Relaxed structures: NbRhAs2

Films of NbRhAs2 were cut with (001) or (100) faces. Each has the bulk's composition, and bare surfaces. Indices refer to the conventional cell of the ordered crystal (Pnma). The in-plane lattice was held at the bulk's, and all atoms relaxed.

NbRhAs2 (Pnma), relaxed in PBEsol:
{"group": "Pnma", "cell": {"a": 5.641, "b": 3.557, "c": 12.706}, "sites": [["As", "4c", 0.1584, 0.25, 0.3038], ["As", "4c", 0.1847, 0.25, 0.0378], ["Nb", "4c", 0.0051, 0.25, 0.8272], ["Rh", "4c", 0.0102, 0.25, 0.5901]]}

NbRhAs2 (Pnma), relaxed in r2SCAN+SOC:
{"group": "Pnma", "cell": {"a": 5.709, "b": 3.556, "c": 12.855}, "sites": [["As", "4c", 0.1607, 0.25, 0.3035], ["As", "4c", 0.1868, 0.25, 0.0376], ["Nb", "4c", 0.0028, 0.25, 0.8278], ["Rh", "4c", 0.0076, 0.25, 0.5906]]}

The (001) surface of NbRhAs2 (Pnma), 12.7 Å film, relaxed in r2SCAN:
16
Lattice="5.7079 0 0 0 3.5561 0 0 0 24.339" pbc="T T F"
As 1.961 2.667 6.12
Nb 0.267 0.889 7.073
Rh 2.832 0.889 7.672
As 4.488 2.667 8.298
As 1.066 0.889 9.514
Rh 2.801 2.667 10.062
Nb 5.66 2.667 11.211
As 3.757 0.889 11.454
As 0.903 0.889 12.885
Nb 2.806 2.667 13.127
Rh 5.654 2.667 14.277
As 3.92 0.889 14.825
As 1.634 2.667 16.041
Rh 5.686 0.889 16.667
Nb 3.121 0.889 17.266
As 4.815 2.667 18.219

The (001) surface of NbRhAs2 (Pnma), 12.7 Å film, relaxed in PBEsol:
16
Lattice="5.6411 0 0 0 3.5569 0 0 0 24.339" pbc="T T F"
As 1.952 2.668 6.294
Nb 0.215 0.889 7.086
Rh 2.856 0.889 7.765
As 4.506 2.668 8.423
As 1.041 0.889 9.52
Rh 2.737 2.668 10.103
Nb 5.569 2.668 11.209
As 3.687 0.889 11.478
As 0.867 0.889 12.861
Nb 2.749 2.668 13.13
Rh 5.558 2.668 14.236
As 3.862 0.889 14.819
As 1.686 2.668 15.916
Rh 0.036 0.889 16.574
Nb 3.035 0.889 17.253
As 4.773 2.668 18.045

The (001) surface of NbRhAs2 (Pnma), 12.7 Å film, relaxed in r2SCAN+SOC:
16
Lattice="5.709 0 0 0 3.5564 0 0 0 24.339" pbc="T T F"
As 1.96 2.667 6.117
Nb 0.267 0.889 7.074
Rh 2.832 0.889 7.671
As 4.487 2.667 8.296
As 1.067 0.889 9.515
Rh 2.801 2.667 10.062
Nb 5.662 2.667 11.211
As 3.759 0.889 11.454
As 0.905 0.889 12.885
Nb 2.807 2.667 13.128
Rh 5.656 2.667 14.277
As 3.922 0.889 14.824
As 1.633 2.667 16.043
Rh 5.686 0.889 16.668
Nb 3.122 0.889 17.265
As 4.815 2.667 18.222

The (100) surface of NbRhAs2 (Pnma), 8.5 Å film, relaxed in r2SCAN:
24
Lattice="3.5561 0 0 0 12.8561 0 0 0 20.7228" pbc="T T F"
As 2.667 6.759 6.587
As 2.667 10.445 6.555
Nb 0.889 8.558 7.539
Rh 2.667 0.979 7.651
Nb 2.667 4.267 7.729
Rh 0.889 11.551 7.674
As 0.889 2.456 8.177
As 0.889 5.989 8.596
As 2.667 8.97 9.42
As 2.667 12.274 9.418
Nb 2.667 2.273 10.243
Rh 2.667 5.225 10.337
Rh 0.889 7.632 10.386
Nb 0.889 10.583 10.479
As 0.889 0.583 11.304
As 0.889 3.887 11.303
As 2.667 6.867 12.127
As 2.667 10.4 12.545
Rh 2.667 1.305 13.048
Nb 0.889 8.589 12.993
Rh 0.889 11.877 13.071
Nb 2.667 4.298 13.184
As 0.889 6.098 14.136
As 0.889 2.412 14.167

The (100) surface of NbRhAs2 (Pnma), 8.5 Å film, relaxed in PBEsol:
24
Lattice="3.5569 0 0 0 12.7057 0 0 0 20.7228" pbc="T T F"
As 2.668 6.715 6.625
As 2.668 10.349 6.624
Nb 0.889 8.499 7.593
Rh 2.668 0.982 7.655
Nb 2.668 4.224 7.715
Rh 0.889 11.464 7.718
As 0.889 2.446 8.209
As 0.889 5.924 8.59
As 2.668 12.13 9.427
As 2.668 8.864 9.453
Nb 2.668 2.246 10.237
Rh 2.668 5.176 10.32
Rh 0.889 7.53 10.403
Nb 0.889 10.459 10.486
As 0.889 0.576 11.296
As 0.889 3.841 11.27
As 2.668 6.781 12.133
As 2.668 10.26 12.514
Rh 2.668 1.242 13.005
Nb 0.889 8.481 13.008
Nb 2.668 4.207 13.13
Rh 0.889 11.723 13.068
As 0.889 2.357 14.098
As 0.889 5.991 14.098

The (100) surface of NbRhAs2 (Pnma), 8.5 Å film, relaxed in r2SCAN+SOC:
24
Lattice="3.5564 0 0 0 12.8553 0 0 0 20.7228" pbc="T T F"
As 2.667 6.759 6.586
As 2.667 10.444 6.555
Nb 0.889 8.559 7.539
Rh 2.667 0.977 7.653
Nb 2.667 4.267 7.73
Rh 0.889 11.552 7.676
As 0.889 2.456 8.175
As 0.889 5.991 8.595
As 2.667 8.969 9.421
As 2.667 12.27 9.42
Nb 2.667 2.274 10.242
Rh 2.667 5.225 10.335
Rh 0.889 7.631 10.388
Nb 0.889 10.581 10.481
As 0.889 0.585 11.303
As 0.889 3.886 11.302
As 2.667 6.865 12.128
As 2.667 10.4 12.548
Rh 2.667 1.303 13.047
Nb 0.889 8.588 12.993
Rh 0.889 11.878 13.07
Nb 2.667 4.296 13.184
As 0.889 6.096 14.137
As 0.889 2.411 14.168
